Relaxed structures: In4GaAs3Sb2

Hydrostatic pressure was applied to In4GaAs3Sb2. The atoms and the lattice relaxed at each pressure.

In4GaAs3Sb2 (R3m), relaxed in rev-vdW-DF2 (VASP):
{"group": "R3m", "cell": {"a": 4.42, "c": 54.264}, "sites": [["As", "3a", 0, 0, 0.0012], ["As", "3a", 0, 0, 0.1971], ["As", "3a", 0, 0, 0.7987], ["Ga", "3a", 0, 0, 0.4531], ["In", "3a", 0, 0, 0.0502], ["In", "3a", 0, 0, 0.2459], ["In", "3a", 0, 0, 0.6522], ["In", "3a", 0, 0, 0.848], ["Sb", "3a", 0, 0, 0.4037], ["Sb", "3a", 0, 0, 0.5998]]}

In4GaAs3Sb2 (R3m), relaxed in N12 (VASP):
{"group": "R3m", "cell": {"a": 4.374, "c": 53.699}, "sites": [["As", "3a", 0, 0, 0.0012], ["As", "3a", 0, 0, 0.1972], ["As", "3a", 0, 0, 0.7988], ["Ga", "3a", 0, 0, 0.453], ["In", "3a", 0, 0, 0.0501], ["In", "3a", 0, 0, 0.2459], ["In", "3a", 0, 0, 0.6523], ["In", "3a", 0, 0, 0.8481], ["Sb", "3a", 0, 0, 0.4036], ["Sb", "3a", 0, 0, 0.5998]]}

In4GaAs3Sb2 (R3m), relaxed in r2SCAN+D3(BJ) (our DFT code):
{"group": "R3m", "cell": {"a": 4.367, "c": 53.69}, "sites": [["As", "3a", 0, 0, 0.2013], ["As", "3a", 0, 0, 0.8029], ["As", "3a", 0, 0, 0.9987], ["Ga", "3a", 0, 0, 0.5469], ["In", "3a", 0, 0, 0.152], ["In", "3a", 0, 0, 0.3478], ["In", "3a", 0, 0, 0.7541], ["In", "3a", 0, 0, 0.9498], ["Sb", "3a", 0, 0, 0.4002], ["Sb", "3a", 0, 0, 0.5962]]}

In4GaAs3Sb2 (R3m), relaxed in HSE12s (our DFT code):
{"group": "R3m", "cell": {"a": 4.385, "c": 53.836}, "sites": [["As", "3a", 0, 0, 0.0011], ["As", "3a", 0, 0, 0.1974], ["As", "3a", 0, 0, 0.7992], ["Ga", "3a", 0, 0, 0.4524], ["In", "3a", 0, 0, 0.0501], ["In", "3a", 0, 0, 0.2464], ["In", "3a", 0, 0, 0.6521], ["In", "3a", 0, 0, 0.8485], ["Sb", "3a", 0, 0, 0.4032], ["Sb", "3a", 0, 0, 0.5997]]}

In4GaAs3Sb2 (R3m), at 1.5 GPa, relaxed in r2SCAN (our DFT code):
{"group": "R3m", "cell": {"a": 4.349, "c": 53.503}, "sites": [["As", "3a", 0, 0, 0.2013], ["As", "3a", 0, 0, 0.8029], ["As", "3a", 0, 0, 0.9987], ["Ga", "3a", 0, 0, 0.5468], ["In", "3a", 0, 0, 0.1521], ["In", "3a", 0, 0, 0.3478], ["In", "3a", 0, 0, 0.7542], ["In", "3a", 0, 0, 0.9499], ["Sb", "3a", 0, 0, 0.4002], ["Sb", "3a", 0, 0, 0.5961]]}

In4GaAs3Sb2 (R3m), at 1.5 GPa, relaxed in PBEsol (our DFT code):
{"group": "R3m", "cell": {"a": 4.33, "c": 53.246}, "sites": [["As", "3a", 0, 0, 0.2014], ["As", "3a", 0, 0, 0.803], ["As", "3a", 0, 0, 0.9988], ["Ga", "3a", 0, 0, 0.5467], ["In", "3a", 0, 0, 0.1521], ["In", "3a", 0, 0, 0.3478], ["In", "3a", 0, 0, 0.7542], ["In", "3a", 0, 0, 0.9499], ["Sb", "3a", 0, 0, 0.4001], ["Sb", "3a", 0, 0, 0.596]]}

In4GaAs3Sb2 (R3m), at 1.5 GPa, relaxed in N12 (VASP):
{"group": "R3m", "cell": {"a": 4.33, "c": 53.221}, "sites": [["As", "3a", 0, 0, 0.0012], ["As", "3a", 0, 0, 0.1971], ["As", "3a", 0, 0, 0.7987], ["Ga", "3a", 0, 0, 0.4532], ["In", "3a", 0, 0, 0.05], ["In", "3a", 0, 0, 0.2459], ["In", "3a", 0, 0, 0.6522], ["In", "3a", 0, 0, 0.848], ["Sb", "3a", 0, 0, 0.4038], ["Sb", "3a", 0, 0, 0.5998]]}

In4GaAs3Sb2 (R3m), at 1.5 GPa, relaxed in r2SCAN+D3(BJ) (our DFT code):
{"group": "R3m", "cell": {"a": 4.327, "c": 53.267}, "sites": [["As", "3a", 0, 0, 0.2013], ["As", "3a", 0, 0, 0.803], ["As", "3a", 0, 0, 0.9987], ["Ga", "3a", 0, 0, 0.5468], ["In", "3a", 0, 0, 0.1521], ["In", "3a", 0, 0, 0.3478], ["In", "3a", 0, 0, 0.7542], ["In", "3a", 0, 0, 0.9499], ["Sb", "3a", 0, 0, 0.4001], ["Sb", "3a", 0, 0, 0.596]]}

In4GaAs3Sb2 (R3m), at 1.5 GPa, relaxed in HSE12s (our DFT code):
{"group": "R3m", "cell": {"a": 4.345, "c": 53.418}, "sites": [["As", "3a", 0, 0, 0.0011], ["As", "3a", 0, 0, 0.1974], ["As", "3a", 0, 0, 0.7991], ["Ga", "3a", 0, 0, 0.4525], ["In", "3a", 0, 0, 0.05], ["In", "3a", 0, 0, 0.2463], ["In", "3a", 0, 0, 0.6521], ["In", "3a", 0, 0, 0.8484], ["Sb", "3a", 0, 0, 0.4034], ["Sb", "3a", 0, 0, 0.5998]]}

In4GaAs3Sb2 (R3m), at 3 GPa, relaxed in r2SCAN (our DFT code):
{"group": "R3m", "cell": {"a": 4.312, "c": 53.108}, "sites": [["As", "3a", 0, 0, 0.0013], ["As", "3a", 0, 0, 0.197], ["As", "3a", 0, 0, 0.7986], ["Ga", "3a", 0, 0, 0.4533], ["In", "3a", 0, 0, 0.0501], ["In", "3a", 0, 0, 0.2457], ["In", "3a", 0, 0, 0.6522], ["In", "3a", 0, 0, 0.8479], ["Sb", "3a", 0, 0, 0.404], ["Sb", "3a", 0, 0, 0.5999]]}

In4GaAs3Sb2 (R3m), at 3 GPa, relaxed in PBEsol (our DFT code):
{"group": "R3m", "cell": {"a": 4.293, "c": 52.836}, "sites": [["As", "3a", 0, 0, 0.2015], ["As", "3a", 0, 0, 0.8031], ["As", "3a", 0, 0, 0.9988], ["Ga", "3a", 0, 0, 0.5465], ["In", "3a", 0, 0, 0.1522], ["In", "3a", 0, 0, 0.3478], ["In", "3a", 0, 0, 0.7543], ["In", "3a", 0, 0, 0.9499], ["Sb", "3a", 0, 0, 0.4], ["Sb", "3a", 0, 0, 0.5959]]}

In4GaAs3Sb2 (R3m), at 3 GPa, relaxed in N12 (VASP):
{"group": "R3m", "cell": {"a": 4.291, "c": 52.807}, "sites": [["As", "3a", 0, 0, 0.0012], ["As", "3a", 0, 0, 0.197], ["As", "3a", 0, 0, 0.7987], ["Ga", "3a", 0, 0, 0.4533], ["In", "3a", 0, 0, 0.05], ["In", "3a", 0, 0, 0.2458], ["In", "3a", 0, 0, 0.6522], ["In", "3a", 0, 0, 0.848], ["Sb", "3a", 0, 0, 0.4039], ["Sb", "3a", 0, 0, 0.5999]]}

In4GaAs3Sb2 (R3m), at 3 GPa, relaxed in r2SCAN+D3(BJ) (our DFT code):
{"group": "R3m", "cell": {"a": 4.292, "c": 52.888}, "sites": [["As", "3a", 0, 0, 0.2014], ["As", "3a", 0, 0, 0.8031], ["As", "3a", 0, 0, 0.9987], ["Ga", "3a", 0, 0, 0.5466], ["In", "3a", 0, 0, 0.1522], ["In", "3a", 0, 0, 0.3478], ["In", "3a", 0, 0, 0.7543], ["In", "3a", 0, 0, 0.9499], ["Sb", "3a", 0, 0, 0.4001], ["Sb", "3a", 0, 0, 0.5959]]}

In4GaAs3Sb2 (R3m), at 3 GPa, relaxed in HSE12s (our DFT code):
{"group": "R3m", "cell": {"a": 4.309, "c": 53.046}, "sites": [["As", "3a", 0, 0, 0.201], ["As", "3a", 0, 0, 0.8027], ["As", "3a", 0, 0, 0.9989], ["Ga", "3a", 0, 0, 0.5474], ["In", "3a", 0, 0, 0.1516], ["In", "3a", 0, 0, 0.3479], ["In", "3a", 0, 0, 0.7538], ["In", "3a", 0, 0, 0.95], ["Sb", "3a", 0, 0, 0.4001], ["Sb", "3a", 0, 0, 0.5965]]}

In4GaAs3Sb2 (R3m), at 6 GPa, relaxed in r2SCAN (our DFT code):
{"group": "R3m", "cell": {"a": 4.249, "c": 52.449}, "sites": [["As", "3a", 0, 0, 0.2015], ["As", "3a", 0, 0, 0.8032], ["As", "3a", 0, 0, 0.9987], ["Ga", "3a", 0, 0, 0.5465], ["In", "3a", 0, 0, 0.1523], ["In", "3a", 0, 0, 0.3478], ["In", "3a", 0, 0, 0.7544], ["In", "3a", 0, 0, 0.9499], ["Sb", "3a", 0, 0, 0.4], ["Sb", "3a", 0, 0, 0.5957]]}

In4GaAs3Sb2 (R3m), at 6 GPa, relaxed in PBEsol (our DFT code):
{"group": "R3m", "cell": {"a": 4.229, "c": 52.162}, "sites": [["As", "3a", 0, 0, 0.2017], ["As", "3a", 0, 0, 0.8032], ["As", "3a", 0, 0, 0.9988], ["Ga", "3a", 0, 0, 0.5463], ["In", "3a", 0, 0, 0.1523], ["In", "3a", 0, 0, 0.3478], ["In", "3a", 0, 0, 0.7545], ["In", "3a", 0, 0, 0.9499], ["Sb", "3a", 0, 0, 0.3999], ["Sb", "3a", 0, 0, 0.5956]]}

In4GaAs3Sb2 (R3m), at 6 GPa, relaxed in rev-vdW-DF2 (VASP):
{"group": "R3m", "cell": {"a": 4.263, "c": 52.606}, "sites": [["As", "3a", 0, 0, 0.2016], ["As", "3a", 0, 0, 0.8032], ["As", "3a", 0, 0, 0.9988], ["Ga", "3a", 0, 0, 0.5463], ["In", "3a", 0, 0, 0.1523], ["In", "3a", 0, 0, 0.3478], ["In", "3a", 0, 0, 0.7544], ["In", "3a", 0, 0, 0.95], ["Sb", "3a", 0, 0, 0.3999], ["Sb", "3a", 0, 0, 0.5956]]}

In4GaAs3Sb2 (R3m), at 6 GPa, relaxed in N12 (VASP):
{"group": "R3m", "cell": {"a": 4.225, "c": 52.126}, "sites": [["As", "3a", 0, 0, 0.2015], ["As", "3a", 0, 0, 0.8031], ["As", "3a", 0, 0, 0.9988], ["Ga", "3a", 0, 0, 0.5465], ["In", "3a", 0, 0, 0.1522], ["In", "3a", 0, 0, 0.3478], ["In", "3a", 0, 0, 0.7544], ["In", "3a", 0, 0, 0.95], ["Sb", "3a", 0, 0, 0.3999], ["Sb", "3a", 0, 0, 0.5958]]}

In4GaAs3Sb2 (R3m), at 6 GPa, relaxed in r2SCAN+D3(BJ) (our DFT code):
{"group": "R3m", "cell": {"a": 4.23, "c": 52.251}, "sites": [["As", "3a", 0, 0, 0.2016], ["As", "3a", 0, 0, 0.8032], ["As", "3a", 0, 0, 0.9987], ["Ga", "3a", 0, 0, 0.5464], ["In", "3a", 0, 0, 0.1523], ["In", "3a", 0, 0, 0.3478], ["In", "3a", 0, 0, 0.7545], ["In", "3a", 0, 0, 0.95], ["Sb", "3a", 0, 0, 0.3999], ["Sb", "3a", 0, 0, 0.5956]]}

In4GaAs3Sb2 (R3m), at 6 GPa, relaxed in HSE12s (our DFT code):
{"group": "R3m", "cell": {"a": 4.246, "c": 52.418}, "sites": [["As", "3a", 0, 0, 0.2011], ["As", "3a", 0, 0, 0.8028], ["As", "3a", 0, 0, 0.9989], ["Ga", "3a", 0, 0, 0.5472], ["In", "3a", 0, 0, 0.1518], ["In", "3a", 0, 0, 0.3479], ["In", "3a", 0, 0, 0.754], ["In", "3a", 0, 0, 0.9501], ["Sb", "3a", 0, 0, 0.4], ["Sb", "3a", 0, 0, 0.5962]]}
